Relaxed structures: SiC

A uniaxial stress strained SiC along [110]. Positive strain is tensile. The atoms and the rest of the lattice relaxed, so that the only stress is the imposed one.

SiC (F-43m), relaxed in revPBE+D3(BJ) (VASP):
{"group": "F-43m", "cell": {"a": 4.331}, "sites": [["C", "4a", 0, 0, 0], ["Si", "4c", 0.25, 0.25, 0.25]]}

SiC (F-43m), -2% uniaxial strain along [110], relaxed in PBEsol (GPAW):
{"group": "Imm2", "cell": {"a": 3.024, "b": 3.083, "c": 4.397}, "sites": [["C", "2a", 0, 0, 0.999], ["Si", "2b", 0, 0.5, 0.751]]}

SiC (F-43m), -2% uniaxial strain along [110], relaxed in revPBE+D3(BJ) (VASP):
{"group": "Imm2", "cell": {"a": 3.001, "b": 3.058, "c": 4.363}, "sites": [["C", "2a", 0, 0, 0.9989], ["Si", "2b", 0, 0.5, 0.7511]]}

SiC (F-43m), -2% uniaxial strain along [110], relaxed in PBE+D3(BJ) (CP2K):
{"group": "Imm2", "cell": {"a": 3.009, "b": 3.066, "c": 4.372}, "sites": [["C", "2a", 0, 0, 0.001], ["Si", "2b", 0, 0.5, 0.249]]}

SiC (F-43m), -1% uniaxial strain along [110], relaxed in PBEsol (GPAW):
{"group": "Imm2", "cell": {"a": 3.055, "b": 3.084, "c": 4.381}, "sites": [["C", "2a", 0, 0, 0.0005], ["Si", "2b", 0, 0.5, 0.2495]]}

SiC (F-43m), -1% uniaxial strain along [110], relaxed in revPBE+D3(BJ) (VASP):
{"group": "Imm2", "cell": {"a": 3.032, "b": 3.06, "c": 4.347}, "sites": [["C", "2a", 0, 0, 0.9995], ["Si", "2b", 0, 0.5, 0.7505]]}

SiC (F-43m), -1% uniaxial strain along [110], relaxed in PBE+D3(BJ) (CP2K):
{"group": "Imm2", "cell": {"a": 3.04, "b": 3.068, "c": 4.357}, "sites": [["C", "2a", 0, 0, 0.9995], ["Si", "2b", 0, 0.5, 0.7505]]}

SiC (F-43m), +1% uniaxial strain along [110], relaxed in PBEsol (GPAW):
{"group": "Imm2", "cell": {"a": 3.088, "b": 3.117, "c": 4.348}, "sites": [["C", "2a", 0, 0, 0.9995], ["Si", "2b", 0, 0.5, 0.7505]]}

SiC (F-43m), +1% uniaxial strain along [110], relaxed in revPBE+D3(BJ) (VASP):
{"group": "Imm2", "cell": {"a": 3.065, "b": 3.093, "c": 4.314}, "sites": [["C", "2a", 0, 0, 0.0005], ["Si", "2b", 0, 0.5, 0.2495]]}

SiC (F-43m), +1% uniaxial strain along [110], relaxed in PBE+D3(BJ) (CP2K):
{"group": "Imm2", "cell": {"a": 3.072, "b": 3.101, "c": 4.326}, "sites": [["C", "2a", 0, 0, 0.9996], ["Si", "2b", 0, 0.5, 0.7504]]}

SiC (F-43m), +2% uniaxial strain along [110], relaxed in PBEsol (GPAW):
{"group": "Imm2", "cell": {"a": 3.09, "b": 3.148, "c": 4.331}, "sites": [["C", "2a", 0, 0, 0.9991], ["Si", "2b", 0, 0.5, 0.7509]]}

SiC (F-43m), +2% uniaxial strain along [110], relaxed in revPBE+D3(BJ) (VASP):
{"group": "Imm2", "cell": {"a": 3.067, "b": 3.123, "c": 4.297}, "sites": [["C", "2a", 0, 0, 0.001], ["Si", "2b", 0, 0.5, 0.249]]}

SiC (F-43m), +2% uniaxial strain along [110], relaxed in PBE+D3(BJ) (CP2K):
{"group": "Imm2", "cell": {"a": 3.075, "b": 3.132, "c": 4.311}, "sites": [["C", "2a", 0, 0, 0.9991], ["Si", "2b", 0, 0.5, 0.7509]]}

SiC (F-43m), +2% uniaxial strain along [110], other dimensions held, relaxed in PBEsol (GPAW):
{"group": "Imm2", "cell": {"a": 3.086, "b": 3.148, "c": 4.364}, "sites": [["C", "2a", 0, 0, 0.9991], ["Si", "2b", 0, 0.5, 0.7509]]}

SiC (F-43m), +2% uniaxial strain along [110], other dimensions held, relaxed in revPBE+D3(BJ) (VASP):
{"group": "Imm2", "cell": {"a": 3.062, "b": 3.123, "c": 4.331}, "sites": [["C", "2a", 0, 0, 0.001], ["Si", "2b", 0, 0.5, 0.249]]}

SiC (F-43m), +2% uniaxial strain along [110], other dimensions held, relaxed in PBE+D3(BJ) (CP2K):
{"group": "Imm2", "cell": {"a": 3.07, "b": 3.132, "c": 4.342}, "sites": [["C", "2a", 0, 0, 0.0009], ["Si", "2b", 0, 0.5, 0.2491]]}
